Relaxed structures: ZrS2

Biaxial strain was applied to a sheet of ZrS2 in its plane. Positive strain is tensile. Only the atoms relaxed in the strained cells.

A sheet of ZrS2, -2% biaxial strain in its plane, relaxed in PBE (GPAW):
3
Lattice="3.6053 0 0 -1.8026 3.1222 0 0 0 15.9232" pbc="T T F"
S 1.803 1.041 6.479
Zr 0 0 7.962
S 0 2.081 9.444

A sheet of ZrS2, -1% biaxial strain in its plane, relaxed in PBE (GPAW):
3
Lattice="3.642 0 0 -1.821 3.1541 0 0 0 15.9232" pbc="T T F"
S 1.821 1.051 6.496
Zr 0 0 7.962
S 0 2.103 9.427

A sheet of ZrS2, +1% biaxial strain in its plane, relaxed in PBE (GPAW):
3
Lattice="3.7156 0 0 -1.8578 3.2178 0 0 0 15.9232" pbc="T T F"
S 1.858 1.073 6.531
Zr 0 0 7.962
S 0 2.145 9.393

A sheet of ZrS2, +2% biaxial strain in its plane, relaxed in PBE (GPAW):
3
Lattice="3.7524 0 0 -1.8762 3.2497 0 0 0 15.9232" pbc="T T F"
S 1.876 1.083 6.548
Zr 0 0 7.962
S 0 2.166 9.375
